Relaxed structures: PdCuAl2

In PdCuAl2, every Al atom was replaced by Zn or Ga. Each began in the structure of PdCuAl2, and the atoms and the lattice relaxed within its symmetry.

PdCuAl2 (Fm-3m), relaxed in GAM (VASP):
{"group": "Fm-3m", "cell": {"a": 6.085}, "sites": [["Al", "8c", 0.25, 0.25, 0.25], ["Cu", "4b", 0, 0, 0.5], ["Pd", "4a", 0, 0, 0]]}

PdCuAl2 (Fm-3m), relaxed in AM05 (Quantum ESPRESSO):
{"group": "Fm-3m", "cell": {"a": 5.995}, "sites": [["Al", "8c", 0.25, 0.25, 0.25], ["Cu", "4b", 0, 0, 0.5], ["Pd", "4a", 0, 0, 0]]}

PdCuZn2 (Fm-3m), unstable to distortion according to a learned potential, relaxed in GAM (VASP):
{"group": "Fm-3m", "cell": {"a": 6.133}, "sites": [["Cu", "4b", 0, 0, 0.5], ["Pd", "4a", 0, 0, 0], ["Zn", "8c", 0.25, 0.25, 0.25]]}

PdCuZn2 (Fm-3m), unstable to distortion according to a learned potential, relaxed in AM05 (Quantum ESPRESSO):
{"group": "Fm-3m", "cell": {"a": 5.927}, "sites": [["Cu", "4b", 0, 0, 0.5], ["Pd", "4a", 0, 0, 0], ["Zn", "8c", 0.25, 0.25, 0.25]]}

PdCuZn2 (Fm-3m), unstable to distortion according to a learned potential, relaxed in rSCAN (GPAW):
{"group": "Fm-3m", "cell": {"a": 5.975}, "sites": [["Cu", "4b", 0, 0, 0.5], ["Pd", "4a", 0, 0, 0], ["Zn", "8c", 0.25, 0.25, 0.25]]}

PdCuGa2 (Fm-3m), unstable to distortion according to a learned potential, relaxed in GAM (VASP):
{"group": "Fm-3m", "cell": {"a": 6.157}, "sites": [["Cu", "4b", 0, 0, 0.5], ["Ga", "8c", 0.25, 0.25, 0.25], ["Pd", "4a", 0, 0, 0]]}

PdCuGa2 (Fm-3m), unstable to distortion according to a learned potential, relaxed in AM05 (Quantum ESPRESSO):
{"group": "Fm-3m", "cell": {"a": 6.032}, "sites": [["Cu", "4b", 0, 0, 0.5], ["Ga", "8c", 0.25, 0.25, 0.25], ["Pd", "4a", 0, 0, 0]]}

PdCuZn2 (Fm-3m), held on the lattice of PdCuAl2, relaxed in r2SCAN (our DFT code):
{"group": "Fm-3m", "cell": {"a": 6.014}, "sites": [["Cu", "4b", 0, 0, 0.5], ["Pd", "4a", 0, 0, 0], ["Zn", "8c", 0.25, 0.25, 0.25]]}

PdCuZn2 (Fm-3m), held on the lattice of PdCuAl2, relaxed in PBEsol (our DFT code):
{"group": "Fm-3m", "cell": {"a": 6.002}, "sites": [["Cu", "4b", 0, 0, 0.5], ["Pd", "4a", 0, 0, 0], ["Zn", "8c", 0.25, 0.25, 0.25]]}

PdCuZn2 (Fm-3m), held on the lattice of PdCuAl2, relaxed in GAM (VASP):
{"group": "Fm-3m", "cell": {"a": 6.085}, "sites": [["Cu", "4b", 0, 0, 0.5], ["Pd", "4a", 0, 0, 0], ["Zn", "8c", 0.25, 0.25, 0.25]]}

PdCuZn2 (Fm-3m), held on the lattice of PdCuAl2, relaxed in AM05 (Quantum ESPRESSO):
{"group": "Fm-3m", "cell": {"a": 5.995}, "sites": [["Cu", "4b", 0, 0, 0.5], ["Pd", "4a", 0, 0, 0], ["Zn", "8c", 0.25, 0.25, 0.25]]}

PdCuZn2 (Fm-3m), held on the lattice of PdCuAl2, relaxed in rSCAN (GPAW):
{"group": "Fm-3m", "cell": {"a": 6.023}, "sites": [["Cu", "4b", 0, 0, 0.5], ["Pd", "4a", 0, 0, 0], ["Zn", "8c", 0.25, 0.25, 0.25]]}
